Relaxed structures: Ir2PtNiSi4

One point defect at a time was put into Ir2PtNiSi4: Si vacancy (site 3 of 4); Ir vacancy (site 2 of 2). The perfect cell has 32 atoms. Its lattice was held, and the atoms relaxed.

Ir2PtNiSi4 (Pm), relaxed in PBE (VASP):
{"group": "Pm", "cell": {"a": 5.377, "b": 3.513, "c": 6.016, "beta": 90.11}, "sites": [["Ir", "1a", 0.5009, 0, 0.7024], ["Ir", "1b", 0.9991, 0.5, 0.1941], ["Ni", "1a", 0.0028, 0, 0.7986], ["Pt", "1b", 0.5003, 0.5, 0.3028], ["Si", "1a", 0.1702, 0, 0.4276], ["Si", "1a", 0.6898, 0, 0.071], ["Si", "1b", 0.314, 0.5, 0.9144], ["Si", "1b", 0.823, 0.5, 0.5889]]}

A neutral Si vacancy (site 3 of 4) in Ir2PtNiSi4 (Pm), 32-atom cell, relaxed in PBE (VASP):
31
Lattice="-5.3717 0 -6.0099 5.3828 0 -6.0211 5.3773 -7.0254 -0.0056" pbc="T T T"
Pt 2.684 -5.263 -10.225
Pt 2.67 -1.834 -10.228
Si 0.918 -3.474 -9.49
Si 4.516 -5.356 -8.551
Si 4.412 -1.765 -8.491
Si -0.861 -1.669 -8.545
Ir 2.712 -3.543 -7.779
Ir -2.652 0 -7.798
Ir 2.681 0 -7.763
Ni 0.032 -3.482 -7.265
Ni 5.409 -3.543 -7.27
Ni -0.002 0 -7.161
Si 7.034 -5.274 -6.562
Si 1.657 -1.752 -6.557
Si 1.696 -5.3 -6.507
Si -1.576 -3.553 -5.57
Si 3.801 -3.472 -5.575
Si 3.7 0 -5.625
Si -1.729 0 -5.534
Ir -0.033 -5.361 -4.865
Ir 5.344 -1.665 -4.871
Ir 5.362 -5.313 -4.818
Ir -0.015 -1.712 -4.813
Pt 2.665 -5.192 -4.212
Pt 2.679 -1.763 -4.21
Si 0.912 -3.551 -3.475
Si 0.933 0 -3.396
Si 4.406 -5.26 -2.476
Ir 2.707 -3.483 -1.764
Ni 0.031 0 -1.217
Si 1.691 -1.725 -0.491

A neutral Ir vacancy (site 2 of 2) in Ir2PtNiSi4 (Pm), 32-atom cell, relaxed in PBE (VASP):
31
Lattice="-5.3717 0 -6.0099 5.3828 0 -6.0211 5.3773 -7.0254 -0.0056" pbc="T T T"
Pt 2.793 -5.269 -10.239
Pt 2.71 -1.75 -10.219
Si 6.311 -6.923 -9.456
Si 0.912 -3.493 -9.478
Si 4.433 -5.269 -8.516
Si 4.439 -1.77 -8.485
Si -0.938 -1.743 -8.479
Ir 2.693 -7.021 -7.825
Ir 2.693 -3.517 -7.825
Ir 2.715 -0.014 -7.802
Ni 5.406 -7.02 -7.222
Ni 0.03 -3.534 -7.237
Ni 5.406 -3.518 -7.222
Si 1.601 -5.269 -6.494
Si 7.101 -5.269 -6.519
Si 1.695 -1.773 -6.523
Si 3.701 -7.017 -5.6
Si 9.117 -7.006 -5.586
Si -1.638 -3.532 -5.575
Si 3.701 -3.521 -5.6
Ir 5.358 -5.269 -4.869
Ir 0.009 -1.874 -4.828
Ir 5.386 -1.639 -4.834
Pt 2.569 -5.269 -4.205
Pt 2.705 -1.763 -4.203
Si 0.906 -0.02 -3.463
Si 0.928 -3.615 -3.435
Si 4.426 -5.269 -2.491
Ir 2.71 -3.499 -1.786
Ni 5.402 -7.004 -1.227
Si 1.689 -1.74 -0.507
